Relaxed structures: PdGeS4

Hydrostatic pressure was applied to PdGeS4. The atoms and the lattice relaxed at each pressure.

PdGeS4 (P2/m), relaxed in LDA (VASP):
{"group": "P2/m", "cell": {"a": 5.794, "b": 3.434, "c": 5.927, "beta": 109.25}, "sites": [["Ge", "1f", 0, 0.5, 0.5], ["Pd", "1a", 0, 0, 0], ["S", "2m", 0.2455, 0, 0.7517], ["S", "2n", 0.235, 0.5, 0.2397]]}

PdGeS4 (P2/m), relaxed in vdW-DF-C09 (SIESTA):
{"group": "P2/m", "cell": {"a": 5.733, "b": 3.465, "c": 5.997, "beta": 109.78}, "sites": [["Ge", "1f", 0, 0.5, 0.5], ["Pd", "1a", 0, 0, 0], ["S", "2m", 0.2533, 0, 0.7544], ["S", "2n", 0.2452, 0.5, 0.2442]]}

PdGeS4 (P2/m), at 2 GPa, relaxed in r2SCAN+rVV10 (our DFT code):
{"group": "P2/m", "cell": {"a": 5.849, "b": 3.425, "c": 5.932, "beta": 109.36}, "sites": [["Ge", "1f", 0, 0.5, 0.5], ["Pd", "1a", 0, 0, 0], ["S", "2m", 0.2439, 0, 0.7495], ["S", "2n", 0.2361, 0.5, 0.2447]]}

PdGeS4 (P2/m), at 2 GPa, relaxed in LDA (VASP):
{"group": "P2/m", "cell": {"a": 5.557, "b": 3.415, "c": 5.909, "beta": 109.97}, "sites": [["Ge", "1f", 0, 0.5, 0.5], ["Pd", "1a", 0, 0, 0], ["S", "2m", 0.2562, 0, 0.7546], ["S", "2n", 0.2473, 0.5, 0.2444]]}

PdGeS4 (P2/m), at 2 GPa, relaxed in optPBE-vdW (VASP):
{"group": "P2/m", "cell": {"a": 5.924, "b": 3.477, "c": 6.016, "beta": 109.29}, "sites": [["Ge", "1f", 0, 0.5, 0.5], ["Pd", "1a", 0, 0, 0], ["S", "2m", 0.244, 0, 0.7499], ["S", "2n", 0.2355, 0.5, 0.243]]}

PdGeS4 (P2/m), at 2 GPa, relaxed in vdW-DF-C09 (SIESTA):
{"group": "P2/m", "cell": {"a": 5.577, "b": 3.44, "c": 5.972, "beta": 110.12}, "sites": [["Ge", "1f", 0, 0.5, 0.5], ["Pd", "1a", 0, 0, 0], ["S", "2m", 0.2606, 0, 0.7557], ["S", "2n", 0.2535, 0.5, 0.2471]]}

PdGeS4 (P2/m), at 4 GPa, relaxed in r2SCAN+rVV10 (our DFT code):
{"group": "P2/m", "cell": {"a": 5.704, "b": 3.408, "c": 5.906, "beta": 109.85}, "sites": [["Ge", "1f", 0, 0.5, 0.5], ["Pd", "1a", 0, 0, 0], ["S", "2m", 0.2501, 0, 0.7517], ["S", "2n", 0.2433, 0.5, 0.2478]]}

PdGeS4 (P2/m), at 4 GPa, relaxed in LDA (VASP):
{"group": "P2/m", "cell": {"a": 5.456, "b": 3.392, "c": 5.884, "beta": 110.25}, "sites": [["Ge", "1f", 0, 0.5, 0.5], ["Pd", "1a", 0, 0, 0], ["S", "2m", 0.2613, 0, 0.756], ["S", "2n", 0.2536, 0.5, 0.2469]]}

PdGeS4 (P2/m), at 4 GPa, relaxed in optPBE-vdW (VASP):
{"group": "P2/m", "cell": {"a": 5.728, "b": 3.46, "c": 5.993, "beta": 109.98}, "sites": [["Ge", "1f", 0, 0.5, 0.5], ["Pd", "1a", 0, 0, 0], ["S", "2m", 0.252, 0, 0.7528], ["S", "2n", 0.2452, 0.5, 0.2475]]}

PdGeS4 (P2/m), at 4 GPa, relaxed in vdW-DF-C09 (SIESTA):
{"group": "P2/m", "cell": {"a": 5.503, "b": 3.416, "c": 5.939, "beta": 110.43}, "sites": [["Ge", "1f", 0, 0.5, 0.5], ["Pd", "1a", 0, 0, 0], ["S", "2m", 0.2643, 0, 0.7574], ["S", "2n", 0.2584, 0.5, 0.2497]]}

PdGeS4 (P2/m), at 8 GPa, relaxed in r2SCAN+rVV10 (our DFT code):
{"group": "P2/m", "cell": {"a": 5.493, "b": 3.374, "c": 5.869, "beta": 110.36}, "sites": [["Ge", "1f", 0, 0.5, 0.5], ["Pd", "1a", 0, 0, 0], ["S", "2m", 0.2591, 0, 0.7538], ["S", "2n", 0.2542, 0.5, 0.2521]]}

PdGeS4 (P2/m), at 8 GPa, relaxed in LDA (VASP):
{"group": "P2/m", "cell": {"a": 5.343, "b": 3.352, "c": 5.834, "beta": 110.76}, "sites": [["Ge", "1f", 0, 0.5, 0.5], ["Pd", "1a", 0, 0, 0], ["S", "2m", 0.2674, 0, 0.7589], ["S", "2n", 0.2619, 0.5, 0.2514]]}

PdGeS4 (P2/m), at 8 GPa, relaxed in optPBE-vdW (VASP):
{"group": "P2/m", "cell": {"a": 5.524, "b": 3.416, "c": 5.943, "beta": 110.35}, "sites": [["Ge", "1f", 0, 0.5, 0.5], ["Pd", "1a", 0, 0, 0], ["S", "2m", 0.2611, 0, 0.7544], ["S", "2n", 0.2559, 0.5, 0.2513]]}

PdGeS4 (P2/m), at 8 GPa, relaxed in vdW-DF-C09 (SIESTA):
{"group": "P2/m", "cell": {"a": 5.397, "b": 3.376, "c": 5.889, "beta": 110.86}, "sites": [["Ge", "1f", 0, 0.5, 0.5], ["Pd", "1a", 0, 0, 0], ["S", "2m", 0.2697, 0, 0.7599], ["S", "2n", 0.2657, 0.5, 0.2538]]}
